Relaxed structures: BN

In BN, a fraction x of the N atoms was replaced by As. Every composition used one cell of 8 atoms with 4 of these sites, and the atoms and the lattice relaxed.

B4AsN3 (P-43m), relaxed in r2SCAN (GPAW):
{"group": "P-43m", "cell": {"a": 3.957}, "sites": [["As", "1a", 0, 0, 0], ["B", "4e", 0.2733, 0.2733, 0.7267], ["N", "3c", 0, 0.5, 0.5]]}

B4As3N (P-43m), relaxed in PBE (CP2K):
{"group": "P-43m", "cell": {"a": 4.543}, "sites": [["As", "3d", 0, 0, 0.5], ["B", "4e", 0.2797, 0.2797, 0.2797], ["N", "1b", 0.5, 0.5, 0.5]]}
